Relaxed structures: HfSnPt2S8

One point defect at a time was put into HfSnPt2S8: S-on-Pt antisite (site 2 of 2); S interstitial; Cu interstitial. The perfect cell has 24 atoms. Its lattice was held, and the atoms relaxed.

HfSnPt2S8 (P1), relaxed in r2SCAN+D3(BJ):
24
Lattice="-1.5662 3.5919 5.9009 1.5662 3.5919 -5.9009 -10.23 -1.7959 -5.6532" pbc="T T T"
Pt -9.459 0 -8.487
Pt -9.459 3.591 -8.487
S -8.291 1.795 -7.305
S -2.829 1.796 -5.832
S -5.741 3.592 -5.544
Pt -4.702 1.796 -4.337
S -9.27 -0.001 -4.218
S -9.27 3.591 -4.218
S -0.222 3.591 -4.066
S -3.667 0 -3.149
S -3.667 3.592 -3.149
S -6.551 1.796 -2.84
S -6.551 5.388 -2.84
Sn -5.478 0 -1.389
S -9.857 1.795 -1.404
S -1.239 1.797 -1.378
Sn -5.478 3.592 -1.389
S -1.239 5.389 -1.378
Hf -0.017 3.594 -0.125
S -4.395 1.796 0.069
S -7.307 3.592 0.357
Pt -6.268 1.796 1.564
S -1.788 3.591 1.835
Hf -1.583 3.594 5.776

HfSnPt2S8 (P1), relaxed in rVV10:
24
Lattice="-1.5884 3.6588 6.0232 1.5884 3.6588 -6.0232 -10.0564 -1.8294 -5.6857" pbc="T T T"
Pt -9.27 0 -8.585
Pt -9.27 3.659 -8.585
S -8.084 1.829 -7.363
S -2.707 1.829 -5.898
S -5.671 3.659 -5.607
Pt -4.614 1.829 -4.376
S -9.091 0 -4.247
S -9.091 3.658 -4.247
S -0.215 3.658 -4.164
S -3.559 0 -3.173
S -3.559 3.659 -3.173
S -6.489 1.829 -2.851
S -6.489 5.488 -2.851
Sn -5.398 0 -1.369
S -1.257 1.83 -1.392
Sn -5.398 3.659 -1.369
S -1.257 5.489 -1.392
S -9.673 1.829 -1.34
Hf -0.011 3.659 -0.146
S -4.296 1.829 0.125
S -7.26 3.659 0.416
Pt -6.202 1.829 1.647
S -1.803 3.658 1.859
Hf -1.6 3.659 5.877

A neutral S-on-Pt antisite (site 2 of 2) in HfSnPt2S8 (P1), 24-atom cell, relaxed in r2SCAN+D3(BJ):
24
Lattice="-1.5662 3.5919 5.9009 1.5662 3.5919 -5.9009 -10.23 -1.7959 -5.6532" pbc="T T T"
Pt -9.445 0.001 -8.554
Pt -9.424 3.592 -8.565
S -8.27 1.796 -7.372
Sn -3.901 3.526 -7.139
S -2.658 1.795 -5.851
S -5.853 3.719 -5.556
S -9.226 -0.002 -4.298
S -9.253 3.594 -4.278
Pt -4.738 5.387 -4.269
S -4.854 1.794 -4.137
S -0.2 3.593 -4.143
S -3.69 0.017 -3.067
S -3.688 3.575 -3.067
S -6.558 1.796 -2.838
S -6.559 5.387 -2.744
S -9.83 1.797 -1.489
S -1.194 5.389 -1.468
S -1.216 1.797 -1.433
Sn -5.466 3.656 -1.239
Hf 0.01 3.591 -0.188
S -4.443 1.795 0.132
S -7.417 3.465 0.345
S -1.768 3.591 1.768
Hf -1.551 3.595 5.709

A neutral S-on-Pt antisite (site 2 of 2) in HfSnPt2S8 (P1), 24-atom cell, relaxed in rVV10:
24
Lattice="-1.5884 3.6588 6.0232 1.5884 3.6588 -6.0232 -10.0564 -1.8294 -5.6857" pbc="T T T"
Pt -9.257 0.001 -8.653
Pt -9.232 3.658 -8.665
S -8.065 1.829 -7.431
Sn -3.786 3.584 -7.234
S -2.533 1.829 -5.901
S -5.789 3.786 -5.628
S -9.041 -0.003 -4.333
S -9.075 3.662 -4.307
Pt -4.655 5.488 -4.311
S -4.803 1.828 -4.16
S -0.19 3.659 -4.245
S -3.577 -0.007 -3.09
S -3.576 3.666 -3.089
S -6.515 1.83 -2.844
S -6.495 5.487 -2.756
S -1.205 5.49 -1.49
S -9.641 1.829 -1.429
S -1.236 1.831 -1.446
Sn -5.372 3.732 -1.212
Hf 0.015 3.658 -0.208
S -4.342 1.828 0.186
S -7.374 3.532 0.394
S -1.78 3.657 1.792
Hf -1.564 3.665 5.808

A neutral S interstitial in HfSnPt2S8 (P1), 24-atom cell, relaxed in r2SCAN+D3(BJ):
25
Lattice="-1.5662 3.5919 5.9009 1.5662 3.5919 -5.9009 -10.23 -1.7959 -5.6532" pbc="T T T"
Pt -9.32 0.001 -8.123
Pt -9.319 3.449 -8.122
S -8.311 1.724 -6.747
S -2.822 1.738 -6.11
S -5.702 3.522 -5.769
Hf -10.03 5.316 -5.489
Pt -4.656 1.725 -4.584
S -9.119 -0.103 -3.871
S -9.123 3.551 -3.872
S -0.056 3.521 -3.744
S -3.602 3.515 -3.385
S -6.507 1.734 -3.101
S -6.496 5.305 -3.095
Sn -5.484 -0.071 -1.657
Sn -5.438 3.518 -1.649
S -9.733 1.725 -1.173
S -1.028 1.748 -1.044
S -1.027 5.292 -1.044
S -4.385 1.709 -0.211
S -7.257 3.517 0.125
Hf -0.192 3.519 0.571
Pt -6.214 1.722 1.318
S -2.16 2.501 1.861
S -2.159 4.54 1.858
S -5.208 3.524 2.526

A neutral S interstitial in HfSnPt2S8 (P1), 24-atom cell, relaxed in rVV10:
25
Lattice="-1.5884 3.6588 6.0232 1.5884 3.6588 -6.0232 -10.0564 -1.8294 -5.6857" pbc="T T T"
Pt -9.085 0.002 -8.285
Pt -9.082 3.512 -8.284
S -8.063 1.756 -6.876
S -2.747 1.781 -6.106
S -5.667 3.588 -5.737
Hf -9.848 5.415 -5.633
Pt -4.596 1.758 -4.536
S -8.918 -0.106 -3.99
S -8.924 3.619 -3.99
S -0.007 3.587 -3.906
S -3.517 3.58 -3.318
S -6.473 1.77 -3.028
S -6.465 5.4 -3.013
Sn -5.45 -0.073 -1.56
Sn -5.388 3.585 -1.545
S -9.518 1.758 -1.176
S -1.025 1.78 -1.152
S -1.024 5.391 -1.154
S -4.338 1.731 -0.081
S -7.238 3.583 0.276
Hf -0.166 3.585 0.473
Pt -6.179 1.754 1.49
S -2.129 2.552 1.822
S -2.128 4.619 1.82
S -5.149 3.591 2.721

A neutral Cu interstitial in HfSnPt2S8 (P1), 24-atom cell, relaxed in r2SCAN+D3(BJ):
25
Lattice="-1.5662 3.5919 5.9009 1.5662 3.5919 -5.9009 -10.23 -1.7959 -5.6532" pbc="T T T"
Cu -6.791 1.797 -9.829
S -8.404 1.779 -7.372
S -2.872 1.795 -5.89
S -5.766 3.596 -5.612
Pt -4.74 1.795 -4.395
S -9.423 0.071 -4.335
S -9.417 3.522 -4.337
S -0.345 3.575 -4.184
S -3.691 0.016 -3.195
S -3.694 3.578 -3.195
S -6.582 1.794 -2.88
Pt 0.632 1.779 -2.914
Pt 0.624 5.388 -2.926
S -6.499 5.389 -2.849
S -10.012 1.785 -1.46
S -1.409 1.795 -1.502
S -1.396 5.412 -1.518
Sn -5.462 0.048 -1.404
Sn -5.464 3.542 -1.404
Hf -0.192 3.608 -0.34
S -4.378 1.795 0.061
S -7.332 3.582 0.292
Pt -6.273 1.795 1.516
S -1.886 3.601 1.676
Hf -1.771 3.61 5.669

A neutral Cu interstitial in HfSnPt2S8 (P1), 24-atom cell, relaxed in rVV10:
25
Lattice="-1.5884 3.6588 6.0232 1.5884 3.6588 -6.0232 -10.0564 -1.8294 -5.6857" pbc="T T T"
S -8.207 1.814 -7.42
S -2.746 1.828 -5.95
S -5.685 3.664 -5.671
S -9.264 0.082 -4.36
Pt -4.647 1.828 -4.432
S -9.256 3.578 -4.36
S -0.339 3.641 -4.278
Cu -8.185 5.491 -4.071
S -3.573 0.021 -3.219
S -3.576 3.639 -3.217
Pt 0.638 1.815 -2.973
Pt 0.627 5.488 -2.982
S -6.516 1.826 -2.886
S -6.398 5.489 -2.844
S -1.437 1.836 -1.52
S -1.431 5.506 -1.531
Sn -5.367 0.055 -1.376
S -9.842 1.819 -1.391
Sn -5.37 3.601 -1.376
Hf -0.196 3.676 -0.358
S -4.265 1.828 0.124
S -7.275 3.648 0.354
Pt -6.186 1.828 1.606
S -1.908 3.669 1.708
Hf -1.816 3.678 5.757
